Relaxed structures: SrCeO3

One point defect at a time was put into strained SrCeO3: Sr vacancy; Cu interstitial. The perfect cell has 45 atoms. Its lattice was held, and the atoms relaxed.

SrCeO3 (P3m1), under -1.5% of biaxial strain in the (0001) plane (on the ordered crystal's own axes), relaxed in PBE:
{"group": "P3m1", "cell": {"a": 3.804, "c": 6.167}, "sites": [["Ce", "1c", "2/3", "1/3", 0.7443], ["O", "1a", 0, 0, 0.6668], ["O", "1b", "1/3", "2/3", 0.9531], ["O", "1c", "2/3", "1/3", 0.3937], ["Sr", "1a", 0, 0, 0.2421]]}

A neutral Sr vacancy in SrCeO3 (P3m1), under -1.5% of biaxial strain in the (0001) plane (on the ordered crystal's own axes), 45-atom cell, spin-polarized, relaxed in PBE:
44
Lattice="0 6.5883 6.1671 5.7057 3.2942 -6.1671 -5.7057 3.2942 -6.1671" pbc="T T T"
O 0.002 6.588 -10.262
O -2.068 5.391 -5.774
O 2.074 5.392 -5.774
O 0.003 8.979 -5.774
Ce -3.78 4.403 -4.587
Ce 0.003 4.379 -4.62
Ce 3.786 4.403 -4.587
Ce -1.909 7.692 -4.62
Ce 1.915 7.692 -4.62
Ce 0.003 10.956 -4.587
O 0.003 6.587 -4.19
O -1.867 3.252 -4.092
O 1.873 3.252 -4.092
O -3.821 6.635 -4.092
O 3.826 6.635 -4.092
O -1.95 9.875 -4.092
O 1.956 9.875 -4.092
O -3.806 4.388 -2.505
O 3.813 4.388 -2.503
O 0.003 10.986 -2.505
O 0.003 4.396 -2.448
O -1.895 7.683 -2.448
O 1.9 7.683 -2.448
Sr -1.947 3.283 -1.514
Sr 1.953 3.283 -1.514
Sr -3.834 6.551 -1.514
Sr 0.003 6.588 -1.506
Sr 3.839 6.551 -1.514
Sr -1.884 9.928 -1.514
Sr 1.89 9.928 -1.514
O -1.951 5.459 0.238
O 1.957 5.459 0.238
O 0.003 8.844 0.238
O 0.002 2.183 0.288
O -3.812 8.79 0.288
O 3.817 8.79 0.288
Ce 0.003 4.384 1.564
Ce -1.905 7.689 1.564
Ce 1.911 7.689 1.564
O 0.003 6.587 1.975
O 0.003 4.417 3.73
O -1.876 7.672 3.73
O 1.882 7.672 3.73
Sr 0.003 6.587 4.687

A neutral Cu interstitial in SrCeO3 (P3m1), under -1.5% of biaxial strain in the (0001) plane (on the ordered crystal's own axes), 45-atom cell, spin-polarized, relaxed in PBE:
{"group": "R3m", "cell": {"a": 11.411, "c": 18.501}, "sites": [["Ce", "9b", 0.1092, 0.2185, 0.3571], ["Ce", "9b", 0.1103, 0.2206, 0.6932], ["Ce", "9b", 0.1104, 0.5552, 0.6996], ["Cu", "3a", 0, 0, 0.9249], ["O", "3a", 0, 0, 0.0986], ["O", "3a", 0, 0, 0.4245], ["O", "3a", 0, 0, 0.7584], ["O", "9b", 0.1008, 0.2017, 0.9079], ["O", "9b", 0.1089, 0.2178, 0.5771], ["O", "9b", 0.11, 0.22, 0.2404], ["O", "9b", 0.2192, 0.4384, 0.9964], ["O", "9b", 0.2202, 0.4403, 0.6733], ["O", "9b", 0.2202, 0.4405, 0.3353], ["O", "18c", 0.0078, 0.3382, 0.0996], ["Sr", "9b", 0.2132, 0.4265, 0.5168], ["Sr", "9b", 0.2182, 0.4364, 0.8605], ["Sr", "9b", 0.2217, 0.4435, 0.1928]]}
